Pb3Sn3Se4S2 (P1)

Pb3Sn3Se4S2 was modelled from PbSnSe2 (R3m) by replacing 33.3% of the Se by S in an ordered pattern.

How was it computed?
Structure relaxed by r2SCAN+rVV10 in our DFT code. Also run on that structure: the hybrid HSE06 (our DFT code).

Computing times, on virtual CPUs of a shared AMD EPYC server
Method | k-points | One run
r2SCAN+rVV10 (our DFT code) | 4×4×4 | 2.1 min on 2 CPUs
HSE06 (our DFT code) | 2×2×2 | 73 s on 1 CPU
PBE0 (our DFT code) | 2×2×2 | 84 s on 1 CPU
One run is the wall time to compute the 12-atom cell from scratch, at fixed geometry with those k-points, plus any analysis of its bands, orbitals and charges, which differs between methods.

Spin-orbit coupling is left out of the properties listed below, though the crystal holds Pb. The formation energy's elemental references include the S8 molecule.

What does the calculation predict?
Method | Band gap (eV) | Formation energy (eV/atom) | Volume per atom (Å³) | Harmonic-mean hole mass (m_e)
r2SCAN+rVV10 | 0.54 | −0.519 | 28.04 | 0.37
HSE06 | 0.73 | n/a | n/a | n/a

In r2SCAN+rVV10 the gap is indirect; the conduction edge is mainly Pb p and Sn p. PBE0 typically makes a semiconductor's gap 0.5 eV too wide. The hybrid PBE0 in our DFT code disagrees on the band gap, giving 1.22 eV. Local-orbital LDA in the program SIESTA disagrees on the band gap, giving 0.25 eV.

What is known of its stability?
The polar vibrations of monochalcogenides of Ge, Sn or Pb are sensitive to the pseudopotential, the basis and, with a narrow gap or none, the k-mesh. Under one functional, two programs can differ on them by tens of cm⁻¹, and even on whether the cell is stable, so a difference between methods needn't come from the functional. At 0 K, r2SCAN+rVV10 finds no imaginary vibration at the zone centre. Its r2SCAN+rVV10 energy of mixing from PbSnSe2 and PbSnS2 in the R3m structure is +4 meV/atom.

Where are the atoms?
data_Pb3Sn3Se4S2
_symmetry_space_group_name_H-M 'P1'
_symmetry_Int_Tables_number 1
_cell_length_a 7.145
_cell_length_b 7.145
_cell_length_c 7.975
_cell_angle_alpha 98.69
_cell_angle_beta 98.57
_cell_angle_gamma 119.97
loop_
_atom_site_label
_atom_site_fract_x
_atom_site_fract_y
_atom_site_fract_z
S1 0.2632 0.9291 0.7881
Se1 0.9269 0.2594 0.7818
Se2 0.5933 0.5941 0.7828
Se3 0.766 0.7688 0.3086
Se4 0.4415 0.1081 0.3121
S2 0.1077 0.438 0.3239
Sn1 0.494 0.8276 0.5106
Sn2 0.1684 0.177 0.5096
Sn3 0.8489 0.5075 0.5104
Pb1 0.0079 0.9996 0.9954
Pb2 0.656 0.3221 0.9954
Pb3 0.3313 0.6737 0.9964